Relaxed structures: Ga6P2AsSb3

In Ga6P2AsSb3, every As atom was replaced by N or Bi. Each began in the structure of Ga6P2AsSb3, and the atoms and the lattice relaxed within its symmetry.

Ga6P2AsSb3 (P3m1), relaxed in LDA (GPAW):
{"group": "P3m1", "cell": {"a": 4.071, "c": 20.165}, "sites": [["As", "1a", 0, 0, 0.6292], ["Ga", "1a", 0, 0, 0.1508], ["Ga", "1a", 0, 0, 0.5081], ["Ga", "1a", 0, 0, 0.8468], ["Ga", "1c", "2/3", "1/3", 0.3299], ["Ga", "1c", "2/3", "1/3", 0.6679], ["Ga", "1c", "2/3", "1/3", 0.9987], ["P", "1a", 0, 0, 0.964], ["P", "1c", "2/3", "1/3", 0.1167], ["Sb", "1a", 0, 0, 0.2811], ["Sb", "1c", "2/3", "1/3", 0.459], ["Sb", "1c", "2/3", "1/3", 0.7976]]}

Ga6P2AsSb3 (P3m1), relaxed in r2SCAN+D3(BJ) (VASP):
{"group": "P3m1", "cell": {"a": 4.09, "c": 20.283}, "sites": [["As", "1a", 0, 0, 0.6291], ["Ga", "1a", 0, 0, 0.1503], ["Ga", "1a", 0, 0, 0.5085], ["Ga", "1a", 0, 0, 0.8476], ["Ga", "1c", "2/3", "1/3", 0.33], ["Ga", "1c", "2/3", "1/3", 0.6676], ["Ga", "1c", "2/3", "1/3", 0.999], ["P", "1a", 0, 0, 0.9639], ["P", "1c", "2/3", "1/3", 0.1162], ["Sb", "1a", 0, 0, 0.2809], ["Sb", "1c", "2/3", "1/3", 0.4591], ["Sb", "1c", "2/3", "1/3", 0.7977]]}

Ga6P2AsSb3 (P3m1), relaxed in vdW-DF-C09 (SIESTA):
{"group": "P3m1", "cell": {"a": 4.139, "c": 20.522}, "sites": [["As", "1a", 0, 0, 0.6294], ["Ga", "1a", 0, 0, 0.1502], ["Ga", "1a", 0, 0, 0.5085], ["Ga", "1a", 0, 0, 0.8475], ["Ga", "1c", "2/3", "1/3", 0.3299], ["Ga", "1c", "2/3", "1/3", 0.6682], ["Ga", "1c", "2/3", "1/3", 0.9986], ["P", "1a", 0, 0, 0.964], ["P", "1c", "2/3", "1/3", 0.116], ["Sb", "1a", 0, 0, 0.2806], ["Sb", "1c", "2/3", "1/3", 0.4591], ["Sb", "1c", "2/3", "1/3", 0.7981]]}

Ga6P2NSb3 (P3m1), unstable to distortion according to a learned potential, relaxed in PBEsol (VASP):
{"group": "P3m1", "cell": {"a": 3.964, "c": 19.948}, "sites": [["Ga", "1a", 0, 0, 0.1524], ["Ga", "1a", 0, 0, 0.5311], ["Ga", "1a", 0, 0, 0.8412], ["Ga", "1c", "2/3", "1/3", 0.3407], ["Ga", "1c", "2/3", "1/3", 0.647], ["Ga", "1c", "2/3", "1/3", 0.9963], ["N", "1a", 0, 0, 0.6274], ["P", "1a", 0, 0, 0.9591], ["P", "1c", "2/3", "1/3", 0.1156], ["Sb", "1a", 0, 0, 0.2852], ["Sb", "1c", "2/3", "1/3", 0.471], ["Sb", "1c", "2/3", "1/3", 0.7831]]}

Ga6P2BiSb3 (P3m1), relaxed in PBEsol (VASP):
{"group": "P3m1", "cell": {"a": 4.18, "c": 20.698}, "sites": [["Bi", "1a", 0, 0, 0.6275], ["Ga", "1a", 0, 0, 0.1469], ["Ga", "1a", 0, 0, 0.4961], ["Ga", "1a", 0, 0, 0.8553], ["Ga", "1c", "2/3", "1/3", 0.0015], ["Ga", "1c", "2/3", "1/3", 0.3219], ["Ga", "1c", "2/3", "1/3", 0.6812], ["P", "1a", 0, 0, 0.9693], ["P", "1c", "2/3", "1/3", 0.1166], ["Sb", "1a", 0, 0, 0.276], ["Sb", "1c", "2/3", "1/3", 0.45], ["Sb", "1c", "2/3", "1/3", 0.8078]]}

Ga6P2BiSb3 (P3m1), relaxed in LDA (GPAW):
{"group": "P3m1", "cell": {"a": 4.143, "c": 20.52}, "sites": [["Bi", "1a", 0, 0, 0.6275], ["Ga", "1a", 0, 0, 0.1487], ["Ga", "1a", 0, 0, 0.4965], ["Ga", "1a", 0, 0, 0.8533], ["Ga", "1c", "2/3", "1/3", 0.0013], ["Ga", "1c", "2/3", "1/3", 0.3229], ["Ga", "1c", "2/3", "1/3", 0.6798], ["P", "1a", 0, 0, 0.9685], ["P", "1c", "2/3", "1/3", 0.1171], ["Sb", "1a", 0, 0, 0.2772], ["Sb", "1c", "2/3", "1/3", 0.4507], ["Sb", "1c", "2/3", "1/3", 0.8065]]}

Ga6P2BiSb3 (P3m1), relaxed in r2SCAN+D3(BJ) (VASP):
{"group": "P3m1", "cell": {"a": 4.171, "c": 20.695}, "sites": [["Bi", "1a", 0, 0, 0.6278], ["Ga", "1a", 0, 0, 0.1485], ["Ga", "1a", 0, 0, 0.4966], ["Ga", "1a", 0, 0, 0.8539], ["Ga", "1c", "2/3", "1/3", 0.0014], ["Ga", "1c", "2/3", "1/3", 0.3228], ["Ga", "1c", "2/3", "1/3", 0.6803], ["P", "1a", 0, 0, 0.9681], ["P", "1c", "2/3", "1/3", 0.1163], ["Sb", "1a", 0, 0, 0.2769], ["Sb", "1c", "2/3", "1/3", 0.4506], ["Sb", "1c", "2/3", "1/3", 0.8069]]}

Ga6P2BiSb3 (P3m1), relaxed in vdW-DF-C09 (SIESTA):
{"group": "P3m1", "cell": {"a": 4.217, "c": 20.909}, "sites": [["Bi", "1a", 0, 0, 0.6275], ["Ga", "1a", 0, 0, 0.1478], ["Ga", "1a", 0, 0, 0.4962], ["Ga", "1a", 0, 0, 0.8545], ["Ga", "1c", "2/3", "1/3", 0.0014], ["Ga", "1c", "2/3", "1/3", 0.3222], ["Ga", "1c", "2/3", "1/3", 0.6809], ["P", "1a", 0, 0, 0.9689], ["P", "1c", "2/3", "1/3", 0.1167], ["Sb", "1a", 0, 0, 0.2764], ["Sb", "1c", "2/3", "1/3", 0.4501], ["Sb", "1c", "2/3", "1/3", 0.8075]]}
